Tetragonal Co3Sn2Pd2Ni from first principles

This crystal was derived from Co3Pt2Pd2Ni (P-4m2; itself made from CoPt by substitution) by replacing Pt by Sn.

How was it computed?
We optimised the atoms and lattice with plane-wave r2SCAN in VASP, keeping the symmetry. We then ran v2-sregTM (VASP) on the result. For comparison we relaxed it with PBEsol (VASP) and the machine-learned potential MACE-MPA-0.

Computing times, on virtual CPUs of a shared Intel Xeon server
Method | k-points | One run
r2SCAN (VASP) | 10×10×5 | not given
r2SCAN (GPAW) | 10×10×5 | 16 min on 8 CPUs
PBEsol (VASP) | 10×10×5 | not given
v2-sregTM (VASP) | 10×10×5 | not given
revTPSS (VASP) | 10×10×5 | not given
MACE-MPA-0 | n/a | under 1 s on 1 CPU
PBEsol+DMFT (w2dynamics) | 10×10×6 | not given
One run is the wall time to compute the 8-atom cell from scratch, at fixed geometry with those k-points, plus any analysis of its bands, orbitals and charges, which differs between methods. DMFT's k-points and times are for primitive cells, which can have fewer atoms, and one run covers its bands and all the iterations of its loop.

r2SCAN tends to overstate a metal's moments. v2-sregTM is a simplified and regularised form of Tao and Mo's meta-GGA. The density of states is a broadened average over interpolated bands, and can be 20% or more from the value at the Fermi level itself. The spins were started parallel, and another order may lie lower.

Where are the atoms?
The crystal is tetragonal (P-4m2). Its primitive cell in fractional coordinates:
a, b, c = 4.048, 4.048, 7.033 Å; α, β, γ = 90°, 90°, 90°
Co 0 0 0.5
Co 0.5 0.5 0
Co 0.5 0.5 0.5
Ni 0 0 0
Pd 0 0.5 0.2509
Pd 0.5 0 0.7491
Sn 0 0.5 0.7602
Sn 0.5 0 0.2398

What does the calculation predict?
Property | r2SCAN | PBEsol | MACE-MPA-0 | v2-sregTM
Formation energy (eV/atom) | −0.032 | −0.085 | −0.043 | n/a
Spin moment per atom (μB) | 0.67 | 0.38 | n/a | 0.59
Volume per atom (Å³) | 14.41 | 13.54 | 14.38 | n/a
Bulk modulus (GPa) | n/a | n/a | 137 | n/a
Density of states at E_F (states/eV per atom) | 0.53 | 1.21 | n/a | 0.74

It has no band gap in r2SCAN, and the states at the Fermi level are mainly Co d and Pd d. Dynamical mean-field theory (PBEsol+DMFT in w2dynamics; U = 7.3 eV and J = 0.88 eV on Co d; U = 8.5 eV and J = 0.93 eV on Ni d; U = 5.1 eV and J = 0.7 eV on Pd d) describes the paramagnet at 600 K. Such results depend on U and J. The paramagnet is a metal whose quasiparticles are damped, so its mass enhancement is rough. It has a mass enhancement of 3.7 and unscreened d moments of up to 1.3 μB.

What is known of its stability?
At 0 K, MACE-MPA-0 finds it unstable, with imaginary vibration in a supercell of 32 atoms (down to 59i cm⁻¹).